Relaxed structures: Pd3As2

Films of Pd3As2 with (010) faces were cut to different thicknesses. Each has the bulk's composition, and bare surfaces. The in-plane lattice was held at the bulk's, and all atoms relaxed.

Pd3As2 (Ibam), relaxed in PBEsol (VASP):
{"group": "Ibam", "cell": {"a": 6.241, "b": 10.235, "c": 5.09}, "sites": [["As", "8j", 0.2414, 0.1516, 0.5], ["Pd", "4a", 0, 0, 0.25], ["Pd", "8j", 0.1283, 0.3889, 0.5]]}

The (010) surface of Pd3As2 (Ibam), 5.1 Å film, relaxed in r2SCAN (VASP):
10
Lattice="5.1529 0 0 0 6.319 0 0 0 16.103" pbc="T T F"
As 0 1.559 6.643
As 2.576 4.76 6.643
Pd 2.576 0.836 6.889
Pd 0 5.483 6.889
Pd 1.288 3.16 8.052
Pd 3.865 3.16 8.052
Pd 0 0.836 9.214
Pd 2.576 5.483 9.214
As 2.576 1.559 9.46
As 0 4.76 9.46

The (010) surface of Pd3As2 (Ibam), 5.1 Å film, relaxed in PBEsol (VASP):
10
Lattice="5.09 0 0 0 6.2412 0 0 0 16.103" pbc="T T F"
As 0 1.551 6.621
As 2.545 4.691 6.621
Pd 2.545 0.829 6.903
Pd 0 5.412 6.903
Pd 1.273 3.121 8.052
Pd 3.818 3.121 8.052
Pd 0 0.829 9.201
Pd 2.545 5.412 9.201
As 2.545 1.551 9.482
As 0 4.691 9.482

The (010) surface of Pd3As2 (Ibam), 10.2 Å film, relaxed in r2SCAN (VASP):
20
Lattice="5.1529 0 0 0 6.319 0 0 0 21.2201" pbc="T T F"
As 0 1.579 6.596
As 2.576 4.74 6.596
Pd 2.576 0.804 6.892
Pd 0 5.515 6.892
Pd 1.288 3.16 8.017
Pd 3.865 3.16 8.017
Pd 0 0.826 9.209
Pd 2.576 5.493 9.209
As 2.576 1.623 9.557
As 0 4.696 9.557
As 0 1.537 11.663
As 2.576 4.782 11.663
Pd 2.576 2.334 12.011
Pd 0 3.985 12.011
Pd 1.288 0 13.203
Pd 3.865 0 13.203
Pd 0 2.355 14.328
Pd 2.576 3.964 14.328
As 2.576 1.581 14.625
As 0 4.738 14.625

The (010) surface of Pd3As2 (Ibam), 10.2 Å film, relaxed in PBEsol (VASP):
20
Lattice="5.09 0 0 0 6.2412 0 0 0 21.2201" pbc="T T F"
As 0 1.57 6.587
As 2.545 4.671 6.587
Pd 2.545 0.804 6.923
Pd 0 5.437 6.923
Pd 1.273 3.121 8.041
Pd 3.818 3.121 8.041
Pd 0 0.813 9.193
Pd 2.545 5.428 9.193
As 2.545 1.613 9.598
As 0 4.628 9.598
As 0 1.508 11.622
As 2.545 4.733 11.622
Pd 2.545 2.307 12.027
Pd 0 3.934 12.027
Pd 1.273 0 13.179
Pd 3.818 0 13.179
Pd 0 2.317 14.297
Pd 2.545 3.924 14.297
As 2.545 1.551 14.633
As 0 4.69 14.633

The (010) surface of Pd3As2 (Ibam), 15.4 Å film, relaxed in r2SCAN (VASP):
30
Lattice="5.1529 0 0 0 6.319 0 0 0 26.3372" pbc="T T F"
As 0 1.583 6.587
As 2.576 4.736 6.587
Pd 2.576 0.808 6.884
Pd 0 5.511 6.884
Pd 1.288 3.16 8.016
Pd 3.865 3.16 8.016
Pd 0 0.835 9.184
Pd 2.576 5.484 9.184
As 2.576 1.617 9.552
As 0 4.702 9.552
As 0 1.523 11.64
As 2.576 4.796 11.64
Pd 2.576 2.369 11.985
Pd 0 3.95 11.985
Pd 1.288 0 13.169
Pd 3.865 0 13.169
Pd 0 2.369 14.352
Pd 2.576 3.95 14.352
As 2.576 1.523 14.697
As 0 4.796 14.697
As 0 1.617 16.785
As 2.576 4.702 16.785
Pd 2.576 0.835 17.153
Pd 0 5.484 17.153
Pd 1.288 3.16 18.321
Pd 3.865 3.16 18.321
Pd 0 0.808 19.453
Pd 2.576 5.511 19.453
As 2.576 1.583 19.75
As 0 4.736 19.75

The (010) surface of Pd3As2 (Ibam), 15.4 Å film, relaxed in PBEsol (VASP):
30
Lattice="5.09 0 0 0 6.2412 0 0 0 26.3372" pbc="T T F"
As 0 1.571 6.589
As 2.545 4.67 6.589
Pd 2.545 0.808 6.917
Pd 0 5.433 6.917
Pd 1.273 3.121 8.045
Pd 3.818 3.121 8.045
Pd 0 0.819 9.176
Pd 2.545 5.422 9.176
As 2.545 1.61 9.603
As 0 4.631 9.603
As 0 1.495 11.615
As 2.545 4.746 11.615
Pd 2.545 2.333 12.019
Pd 0 3.908 12.019
Pd 1.273 0 13.169
Pd 3.818 0 13.169
Pd 0 2.333 14.318
Pd 2.545 3.908 14.318
As 2.545 1.495 14.723
As 0 4.746 14.723
As 0 1.61 16.734
As 2.545 4.631 16.734
Pd 2.545 0.819 17.161
Pd 0 5.422 17.161
Pd 1.273 3.121 18.292
Pd 3.818 3.121 18.292
Pd 0 0.808 19.421
Pd 2.545 5.433 19.421
As 2.545 1.571 19.748
As 0 4.67 19.748

The (010) surface of Pd3As2 (Ibam), 20.5 Å film, relaxed in r2SCAN (VASP):
40
Lattice="5.1529 0 0 0 6.319 0 0 0 31.4542" pbc="T T F"
As 0 1.58 6.583
As 2.576 4.739 6.583
Pd 2.576 0.811 6.875
Pd 0 5.508 6.875
Pd 1.288 3.16 7.998
Pd 3.865 3.16 7.998
Pd 0 0.847 9.179
Pd 2.576 5.472 9.179
As 2.576 1.608 9.531
As 0 4.711 9.531
As 0 1.523 11.648
As 2.576 4.796 11.648
Pd 2.576 2.363 11.964
Pd 0 3.956 11.964
Pd 1.288 0 13.172
Pd 3.865 0 13.172
Pd 0 2.358 14.315
Pd 2.576 3.961 14.315
As 2.576 1.53 14.702
As 0 4.789 14.702
As 0 1.629 16.752
As 2.576 4.69 16.752
Pd 2.576 0.802 17.139
Pd 0 5.517 17.139
Pd 1.288 3.16 18.282
Pd 3.865 3.16 18.282
Pd 0 0.796 19.49
Pd 2.576 5.523 19.49
As 2.576 1.637 19.806
As 0 4.682 19.806
As 0 1.552 21.923
As 2.576 4.768 21.923
Pd 2.576 2.313 22.275
Pd 0 4.006 22.275
Pd 1.288 0 23.456
Pd 3.865 0 23.456
Pd 0 2.349 24.58
Pd 2.576 3.97 24.58
As 2.576 1.58 24.871
As 0 4.739 24.871

The (010) surface of Pd3As2 (Ibam), 20.5 Å film, relaxed in PBEsol (VASP):
40
Lattice="5.09 0 0 0 6.2412 0 0 0 31.4542" pbc="T T F"
As 0 1.568 6.597
As 2.545 4.673 6.597
Pd 2.545 0.811 6.917
Pd 0 5.43 6.917
Pd 1.273 3.121 8.04
Pd 3.818 3.121 8.04
Pd 0 0.828 9.181
Pd 2.545 5.413 9.181
As 2.545 1.603 9.595
As 0 4.638 9.595
As 0 1.496 11.628
As 2.545 4.745 11.628
Pd 2.545 2.329 12.01
Pd 0 3.912 12.01
Pd 1.273 0 13.177
Pd 3.818 0 13.177
Pd 0 2.325 14.299
Pd 2.545 3.916 14.299
As 2.545 1.502 14.732
As 0 4.739 14.732
As 0 1.619 16.722
As 2.545 4.623 16.722
Pd 2.545 0.796 17.155
Pd 0 5.446 17.155
Pd 1.273 3.121 18.277
Pd 3.818 3.121 18.277
Pd 0 0.792 19.444
Pd 2.545 5.449 19.444
As 2.545 1.625 19.826
As 0 4.617 19.826
As 0 1.518 21.859
As 2.545 4.723 21.859
Pd 2.545 2.292 22.273
Pd 0 3.949 22.273
Pd 1.273 0 23.414
Pd 3.818 0 23.414
Pd 0 2.31 24.537
Pd 2.545 3.931 24.537
As 2.545 1.553 24.857
As 0 4.688 24.857
